Computed properties of Ti3Mn5 (Im-3m)

Ti3Mn5 was modelled from V3Cr5 (Im-3m) by replacing V by Ti, then replacing Cr by Mn.

The geometry is from PBEsol (VASP, 500 eV cutoff) under symmetry constraints. Single-point runs followed with mTASK (VASP). Values from the machine-learned potential MACE-MPA-0 and r2SCAN (VASP) follow a separate relaxation.

Computing times, on virtual CPUs of a shared Intel Xeon server
Method | k-points | One run
PBEsol (VASP) | 10×10×10 | 71 s on 2 CPUs
mTASK (VASP) | 10×10×10 | 31 min on 1 CPU
r2SCAN (VASP) | 10×10×10 | 56 s on 8 CPUs
RPA@PBEsol (VASP) | n/a | 52 min on 16 CPUs
MACE-MPA-0 | n/a | under 1 s on 1 CPU
One run is the wall time to compute the 8-atom cell from scratch, at fixed geometry with those k-points, plus any analysis of its bands, orbitals and charges, which differs between methods. The RPA's time for a cell covers about twenty starts of its program, on the primitive cell and several k-meshes, which count as one run.

The properties listed below are for a state with no moment on Mn. Bulk Ti3Mn5 was computed without spin, since parallel spins gain little or nothing in it. At its relaxed geometry under PBEsol, an antiparallel start keeps its moments and ends about 10 meV per magnetic atom lower, which may be the k-mesh's error, so whether it is magnetic is left open. The formation energy's elemental references include antiferromagnetic fcc Mn. mTASK is a more strongly nonlocal form of the meta-GGA TASK, made for the gaps of low-dimensional materials. The density of states is a broadened average over interpolated bands, and can be 20% or more from the value at the Fermi level itself.

data_Ti3Mn5
_symmetry_space_group_name_H-M 'Im-3m'
_symmetry_Int_Tables_number 229
_cell_length_a 5.765
_cell_length_b 5.765
_cell_length_c 5.765
_cell_angle_alpha 90
_cell_angle_beta 90
_cell_angle_gamma 90
loop_
_atom_site_label
_atom_site_fract_x
_atom_site_fract_y
_atom_site_fract_z
Ti1 0 0 0.5
Mn1 0 0 0
Mn2 0.25 0.25 0.25

Property | PBEsol | MACE-MPA-0 | mTASK | r2SCAN
Formation energy (eV/atom) | −0.231 | −0.211 | n/a | 0.061
Volume per atom (Å³) | 11.97 | 12.80 | n/a | 12.27
Bulk modulus (GPa) | n/a | 167 | n/a | n/a
Density of states within 0.4 eV of E_F (states/eV per atom) | 0.99 | n/a | 0.67 | 0.82

It has no band gap in PBEsol, and the states at the Fermi level are mainly Mn d.

At 0 K, MACE-MPA-0 finds no imaginary vibration in a supercell of 64 atoms. The RPA's numerical error is about 5 meV per atom in a crystal with a clear gap and 15 in one without (40 in a magnetic metal), or at times three times that, so it doesn't resolve smaller differences. Its formation energies count from magnetic elements whose own energies can be 0.1 to 0.2 eV per atom off. In RPA@PBEsol (VASP), at the PBEsol geometry and so with some strain energy, this crystal's formation energy from the elements is −0.174 eV/atom.